Cubic In2CoSn from first principles

This crystal was modelled from Au2AgSn (P4/mmm) by replacing Ag by Co, then relaxing it anew from a structure of space group F-43m, then replacing Au by In.

The geometry is from r2SCAN (our DFT code, 500 eV cutoff) under symmetry constraints. Single-point runs followed with the hybrid HSE06 (our DFT code). Values from PBEsol (Quantum ESPRESSO) and the machine-learned potential SevenNet-0 follow a separate relaxation.

Computing times, on virtual CPUs of a shared AMD EPYC server
Method | k-points | One run
r2SCAN (our DFT code) | 9×9×9 | 25 s on 1 CPU
r2SCAN (GPAW) | 9×9×9 | not given
PBEsol (Quantum ESPRESSO) | 9×9×9 | not given
SCAN (VASP) | 9×9×9 | not given
HSE06 (our DFT code) | 7×7×7 | 45 s on 2 CPUs
HISS (our DFT code) | 7×7×7 | 49 s on 2 CPUs
RPA@PBEsol (VASP) | n/a | not given
SevenNet-0 | n/a | under 1 s on 1 CPU
PBEsol+DMFT (w2dynamics) | 16×16×16 | not given
One run is the wall time to compute the 4-atom cell from scratch, at fixed geometry with those k-points, plus any analysis of its bands, orbitals and charges, which differs between methods. The RPA's time for a cell covers about twenty starts of its program, on the primitive cell and several k-meshes, which count as one run. DMFT's k-points and times are for primitive cells, which can have fewer atoms, and one run covers its bands and all the iterations of its loop.

A machine-learned potential finds that this structure, once disturbed, distorts and gains at least 382 meV per atom. The properties listed below are for a state with no moment on Co. The Fermi velocity is from interpolated bands, which at times puts it 10 to 20% too low. HSE06 tends to make a metal's bands too wide and its moments too large, so a GGA is often nearer to measurement. The density of states is a broadened average over interpolated bands, and can be 20% or more from the value at the Fermi level itself. A review of the runs doubts the formation energy from HSE06 (our DFT code), HISS (our DFT code), SCAN (VASP) and r2SCAN (our DFT code), as a missing or small moment may come from starting with too little spin, or none.

The crystal is cubic (F-43m). Its primitive cell in fractional coordinates:
a, b, c = 4.87, 4.87, 4.87 Å; α, β, γ = 60°, 60°, 60°
Co 0.5 0.5 0.5
Sn 0.25 0.25 0.25
In 0 0 0
In 0.75 0.75 0.75

At 0 K, SevenNet-0 finds it unstable, with imaginary vibration at the zone centre (down to 83i cm⁻¹). In r2SCAN it is unstable against its elements. The RPA's numerical error is about 5 meV per atom in a crystal with a clear gap and 15 in one without (40 in a magnetic metal), or at times three times that, so it doesn't resolve smaller differences. Its formation energies count from magnetic elements whose own energies can be 0.1 to 0.2 eV per atom off. In RPA@PBEsol (VASP), at the r2SCAN geometry and so with some strain energy, this crystal's formation energy from the elements is 0.433 eV/atom.

Formation energy (eV/atom): r2SCAN gives 0.602, PBEsol gives 0.458, SevenNet-0 gives 0.393
Volume per atom (Å³): r2SCAN gives 20.41, PBEsol gives 19.86, SevenNet-0 gives 21.40
Density of states at E_F (states/eV per atom): r2SCAN gives 0.94, HSE06 gives 0.68, PBEsol gives 0.99
Mean Fermi velocity (10⁵ m/s): r2SCAN gives 4.2, HSE06 gives 6.5, PBEsol gives 4.0

It has no band gap in r2SCAN. It has none in HSE06 or HISS either. Dynamical mean-field theory (PBEsol+DMFT in w2dynamics; U = 7.3 eV and J = 0.88 eV on Co d) describes the paramagnet at 600 K. Such results depend on U and J. The paramagnet is a metal whose quasiparticles are damped, so its mass enhancement is rough. It has a mass enhancement of 4.4 and unscreened d moments of up to 1.4 μB.